Tetragonal InGaAlTe4 from first principles

This crystal was derived from In2AlTe4 (I-42m) by replacing 50% of the In by Ga in an ordered pattern, then rearranging the Ga and In atoms into a pattern of space group P-4.

Method
The geometry is from PBEsol (our DFT code, 420 eV cutoff) under symmetry constraints. Single-point runs followed with the hybrid HSE06 (our DFT code) and the hybrid HSEsol (our DFT code).

Computing times, on virtual CPUs of a shared AMD EPYC server
Method | k-points | One run
PBEsol (our DFT code) | 5×5×3 | 58 s on 1 CPU
r2SCAN (VASP) | 5×5×3 | not given
HSE06 (our DFT code) | 5×5×3 | 87 s on 8 CPUs
HSEsol (our DFT code) | 5×5×3 | 2.3 min on 8 CPUs
One run is the wall time to compute the 14-atom cell from scratch, at fixed geometry with those k-points, plus any analysis of its bands, orbitals and charges, which differs between methods.

A machine-learned potential finds that this structure, once disturbed, distorts and gains at least 6 meV per atom. HSE06 tends to make a metal's bands too wide and its moments too large, so a GGA is often nearer to measurement. HSEsol tends to make a metal's bands too wide and its moments too large, so a GGA is often nearer to measurement. HSEsol is HSE06's screened hybrid on PBEsol in place of PBE. The density of states is a broadened average over interpolated bands, and can be 20% or more from the value at the Fermi level itself.

Structure
The crystal is tetragonal (P-4). Its primitive cell in fractional coordinates:
a, b, c = 6.434, 6.434, 11.275 Å; α, β, γ = 90°, 90°, 90°
Al 0 0 0.0025
Al 0.5 0.5 0.4975
Ga 0.5 0 0.25
Ga 0.5 0 0.75
In 0 0.5 0.75
In 0 0.5 0.25
Te 0.2415 0.7566 0.6023
Te 0.7258 0.2432 0.1081
Te 0.7432 0.7742 0.3919
Te 0.2566 0.2585 0.8977
Te 0.7585 0.2434 0.6023
Te 0.2742 0.7568 0.1081
Te 0.7434 0.7415 0.8977
Te 0.2568 0.2258 0.3919

Stability
The machine-learned potential MACE-MPA-0 relaxes the crystal into a higher symmetry, or very nearly so. In PBEsol another ordering, of space group I-4, lies 15 meV/atom lower.

Properties
Property | Method and value
Formation energy (eV/atom) | PBEsol gives −0.243
Volume per atom (Å³) | PBEsol gives 33.34
Density of states within 0.4 eV of E_F (states/eV per atom) | PBEsol gives 0.32, HSE06 gives 0.27, HSEsol gives 0.27

It has no band gap in PBEsol. It has none in HSE06 or HSEsol either.